Relaxed structures: Si4CGe3

One point defect at a time was put into Si4CGe3: Si vacancy (site 2 of 4); Ge-on-Si antisite (site 3 of 4); Ge vacancy (site 2 of 3). The perfect cell has 32 atoms. Its lattice was held, and the atoms relaxed.

Si4CGe3 (R3m), relaxed in r2SCAN (VASP):
{"group": "R3m", "cell": {"a": 3.733, "c": 36.772}, "sites": [["C", "3a", 0, 0, 0.4394], ["Ge", "3a", 0, 0, 0.1823], ["Ge", "3a", 0, 0, 0.6929], ["Ge", "3a", 0, 0, 0.9375], ["Si", "3a", 0, 0, 0.0024], ["Si", "3a", 0, 0, 0.2469], ["Si", "3a", 0, 0, 0.4911], ["Si", "3a", 0, 0, 0.7576]]}

Si4CGe3 (R3m), relaxed in PBEsol (GPAW):
{"group": "R3m", "cell": {"a": 3.731, "c": 36.935}, "sites": [["C", "3a", 0, 0, 0.4389], ["Ge", "3a", 0, 0, 0.1821], ["Ge", "3a", 0, 0, 0.6935], ["Ge", "3a", 0, 0, 0.9378], ["Si", "3a", 0, 0, 0.0025], ["Si", "3a", 0, 0, 0.2466], ["Si", "3a", 0, 0, 0.4904], ["Si", "3a", 0, 0, 0.7582]]}

A neutral Si vacancy (site 2 of 4) in Si4CGe3 (R3m), 32-atom cell, relaxed in r2SCAN (VASP):
{"group": "R3m", "cell": {"a": 7.465, "c": 36.772}, "sites": [["C", "3a", 0, 0, 0.5625], ["C", "9b", 0.077, 0.5385, 0.5596], ["Ge", "3a", 0, 0, 0.0645], ["Ge", "3a", 0, 0, 0.2951], ["Ge", "3a", 0, 0, 0.8131], ["Ge", "9b", 0.0075, 0.5038, 0.061], ["Ge", "9b", 0.1668, 0.3336, 0.6417], ["Ge", "9b", 0.1684, 0.3367, 0.1532], ["Si", "3a", 0, 0, 0.5121], ["Si", "3a", 0, 0, 0.7488], ["Si", "3a", 0, 0, 0], ["Si", "9b", 0.0071, 0.5035, 0.5114], ["Si", "9b", 0.0191, 0.5096, 0.9955], ["Si", "9b", 0.1674, 0.3349, 0.088], ["Si", "9b", 0.1816, 0.3632, 0.577]]}

A neutral Si vacancy (site 2 of 4) in Si4CGe3 (R3m), 32-atom cell, relaxed in PBEsol (GPAW):
{"group": "R3m", "cell": {"a": 7.461, "c": 36.935}, "sites": [["C", "3a", 0, 0, 0.5633], ["C", "9b", 0.0757, 0.5379, 0.5601], ["Ge", "3a", 0, 0, 0.0645], ["Ge", "3a", 0, 0, 0.291], ["Ge", "3a", 0, 0, 0.8128], ["Ge", "9b", 0.0018, 0.5009, 0.3085], ["Ge", "9b", 0.0094, 0.5047, 0.0605], ["Ge", "9b", 0.1686, 0.3372, 0.1534], ["Si", "3a", 0, 0, 0], ["Si", "3a", 0, 0, 0.5129], ["Si", "3a", 0, 0, 0.7482], ["Si", "9b", 0.0079, 0.5039, 0.5119], ["Si", "9b", 0.0273, 0.5137, 0.9952], ["Si", "9b", 0.1677, 0.3354, 0.0884], ["Si", "9b", 0.1806, 0.3612, 0.5771]]}

A neutral Ge-on-Si antisite (site 3 of 4) in Si4CGe3 (R3m), 32-atom cell, relaxed in r2SCAN (VASP):
{"group": "R3m", "cell": {"a": 7.465, "c": 36.772}, "sites": [["C", "3a", 0, 0, 0.0621], ["C", "9b", 0.1684, 0.3368, 0.3941], ["Ge", "3a", 0, 0, 0.0075], ["Ge", "3a", 0, 0, 0.3181], ["Ge", "3a", 0, 0, 0.5617], ["Ge", "3a", 0, 0, 0.8072], ["Ge", "9b", 0.0003, 0.5002, 0.8073], ["Ge", "9b", 0.0072, 0.5036, 0.3171], ["Ge", "9b", 0.1669, 0.3338, 0.8959], ["Si", "3a", 0, 0, 0.2534], ["Si", "3a", 0, 0, 0.4973], ["Si", "3a", 0, 0, 0.7424], ["Si", "9b", 0.0001, 0.5, 0.4977], ["Si", "9b", 0.0013, 0.5006, 0.2527], ["Si", "9b", 0.0039, 0.5019, 0.7427], ["Si", "9b", 0.1667, 0.3334, 0.3425]]}

A neutral Ge-on-Si antisite (site 3 of 4) in Si4CGe3 (R3m), 32-atom cell, relaxed in PBEsol (GPAW):
{"group": "R3m", "cell": {"a": 7.461, "c": 36.935}, "sites": [["C", "3a", 0, 0, 0.0623], ["C", "9b", 0.169, 0.3379, 0.3947], ["Ge", "3a", 0, 0, 0.008], ["Ge", "3a", 0, 0, 0.3183], ["Ge", "3a", 0, 0, 0.5613], ["Ge", "3a", 0, 0, 0.8067], ["Ge", "9b", 0.0008, 0.5004, 0.8067], ["Ge", "9b", 0.0081, 0.504, 0.3171], ["Ge", "9b", 0.167, 0.334, 0.8957], ["Si", "3a", 0, 0, 0.2538], ["Si", "3a", 0, 0, 0.4969], ["Si", "3a", 0, 0, 0.742], ["Si", "9b", 0.0001, 0.5, 0.4977], ["Si", "9b", 0.0016, 0.5008, 0.2529], ["Si", "9b", 0.005, 0.5025, 0.7421], ["Si", "9b", 0.1667, 0.3333, 0.3434]]}

A neutral Ge vacancy (site 2 of 3) in Si4CGe3 (R3m), 32-atom cell, relaxed in r2SCAN (VASP):
{"group": "R3m", "cell": {"a": 7.465, "c": 36.772}, "sites": [["C", "3a", 0, 0, 0.56], ["C", "9b", 0.0088, 0.5044, 0.5595], ["Ge", "3a", 0, 0, 0.0626], ["Ge", "3a", 0, 0, 0.3084], ["Ge", "9b", 0.1667, 0.3334, 0.6402], ["Ge", "9b", 0.1679, 0.3357, 0.15], ["Ge", "9b", 0.1741, 0.3481, 0.397], ["Si", "3a", 0, 0, 0.2427], ["Si", "3a", 0, 0, 0.5085], ["Si", "3a", 0, 0, 0.7619], ["Si", "3a", 0, 0, 0.9977], ["Si", "9b", 0.009, 0.5045, 0.5081], ["Si", "9b", 0.1681, 0.3362, 0.3315], ["Si", "9b", 0.1684, 0.3368, 0.0854], ["Si", "9b", 0.1684, 0.3369, 0.5752]]}

A neutral Ge vacancy (site 2 of 3) in Si4CGe3 (R3m), 32-atom cell, relaxed in PBEsol (GPAW):
{"group": "R3m", "cell": {"a": 7.461, "c": 36.935}, "sites": [["C", "3a", 0, 0, 0.5599], ["C", "9b", 0.0081, 0.5041, 0.5595], ["Ge", "3a", 0, 0, 0.0626], ["Ge", "3a", 0, 0, 0.3071], ["Ge", "9b", 0.0003, 0.5001, 0.3062], ["Ge", "9b", 0.0022, 0.5011, 0.8173], ["Ge", "9b", 0.1776, 0.3551, 0.3968], ["Si", "3a", 0, 0, 0.241], ["Si", "3a", 0, 0, 0.5083], ["Si", "3a", 0, 0, 0.7657], ["Si", "3a", 0, 0, 0.9978], ["Si", "9b", 0.0321, 0.516, 0.5079], ["Si", "9b", 0.1677, 0.3355, 0.3316], ["Si", "9b", 0.1685, 0.337, 0.5746], ["Si", "9b", 0.1697, 0.3395, 0.086]]}
